Relaxed structures: ZnInGaSnN4

The Zn and Sn atoms of ZnInGaSnN4 were arranged in different patterns on the sites that they share. All patterns used one cell of 16 atoms with 4 of these sites, and the atoms and the lattice relaxed.

ZnInGaSnN4 (Pm), relaxed in r2SCAN (VASP):
{"group": "Pm", "cell": {"a": 4.736, "b": 3.371, "c": 6.779, "beta": 90.06}, "sites": [["Ga", "1a", 0.0035, 0, 0.7623], ["In", "1a", 0.9988, 0, 0.232], ["N", "1a", 0.2444, 0, 0.5161], ["N", "1a", 0.2559, 0, 0.9798], ["N", "1b", 0.722, 0.5, 0.2512], ["N", "1b", 0.7777, 0.5, 0.7528], ["Sn", "1b", 0.5083, 0.5, 0.5133], ["Zn", "1b", 0.4893, 0.5, 0.9924]]}

ZnInGaSnN4 (Aem2), Cm order with 100% unlike pairs, relaxed in PBEsol (VASP):
{"group": "Aem2", "cell": {"a": 6.724, "b": 6.683, "c": 9.512}, "sites": [["Ga", "4b", 0.5, 0, 0.4984], ["In", "4a", 0, 0, 0.4995], ["N", "4c", 0, 0.25, 0.139], ["N", "4c", 0.4957, 0.25, 0.6119], ["N", "8d", 0.2682, 0.0026, 0.8758], ["Sn", "4c", 0.2638, 0.25, 0.2497], ["Zn", "4c", 0.2569, 0.25, 0.7499]]}

ZnInGaSnN4 (Amm2), Cm order with 50% unlike pairs, relaxed in PBEsol (VASP):
{"group": "Amm2", "cell": {"a": 6.756, "b": 6.695, "c": 9.498}, "sites": [["Ga", "4e", 0.5, 0.2386, 0.7487], ["In", "4d", 0, 0.2402, 0.7502], ["N", "2a", 0, 0, 0.3861], ["N", "2a", 0, 0, 0.893], ["N", "2b", 0.5, 0, 0.3618], ["N", "2b", 0.5, 0, 0.8631], ["N", "8f", 0.2681, 0.2438, 0.1255], ["Sn", "4c", 0.2592, 0, 0.5053], ["Zn", "4c", 0.2621, 0, 0.9928]]}
